Relaxed structures: CoNiSi2

A uniaxial stress strained CoNiSi2 along [001]. Positive strain is tensile. The atoms and the rest of the lattice relaxed, so that the only stress is the imposed one.

CoNiSi2 (P21), +1% uniaxial strain along [001], relaxed in PBE (VASP):
{"group": "P2_1", "cell": {"a": 4.444, "b": 4.452, "c": 4.513, "beta": 90.28}, "sites": [["Co", "2a", 0.1051, 0.3529, 0.8482], ["Ni", "2a", 0.4007, 0.1456, 0.3541], ["Si", "2a", 0.0914, 0.8471, 0.6586], ["Si", "2a", 0.4022, 0.6544, 0.1513]]}

CoNiSi2 (P21), +2% uniaxial strain along [001], relaxed in PBE (VASP):
{"group": "P2_1", "cell": {"a": 4.43, "b": 4.438, "c": 4.557, "beta": 90.26}, "sites": [["Co", "2a", 0.1045, 0.3537, 0.8476], ["Ni", "2a", 0.4008, 0.1448, 0.3543], ["Si", "2a", 0.0913, 0.8479, 0.6592], ["Si", "2a", 0.4027, 0.6536, 0.1513]]}

CoNiSi2 (P21), +3% uniaxial strain along [001], relaxed in PBE (VASP):
{"group": "P2_1", "cell": {"a": 4.416, "b": 4.424, "c": 4.602, "beta": 90.25}, "sites": [["Co", "2a", 0.104, 0.3546, 0.8472], ["Ni", "2a", 0.4008, 0.144, 0.3546], ["Si", "2a", 0.0912, 0.8486, 0.6597], ["Si", "2a", 0.4032, 0.6529, 0.1513]]}

CoNiSi2 (P21), +3% uniaxial strain along [001], other dimensions held, relaxed in PBE (VASP):
{"group": "P2_1", "cell": {"a": 4.459, "b": 4.466, "c": 4.602, "beta": 90.3}, "sites": [["Co", "2a", 0.1054, 0.3546, 0.8482], ["Ni", "2a", 0.3998, 0.1439, 0.355], ["Si", "2a", 0.0912, 0.8477, 0.6599], ["Si", "2a", 0.4027, 0.6538, 0.1517]]}
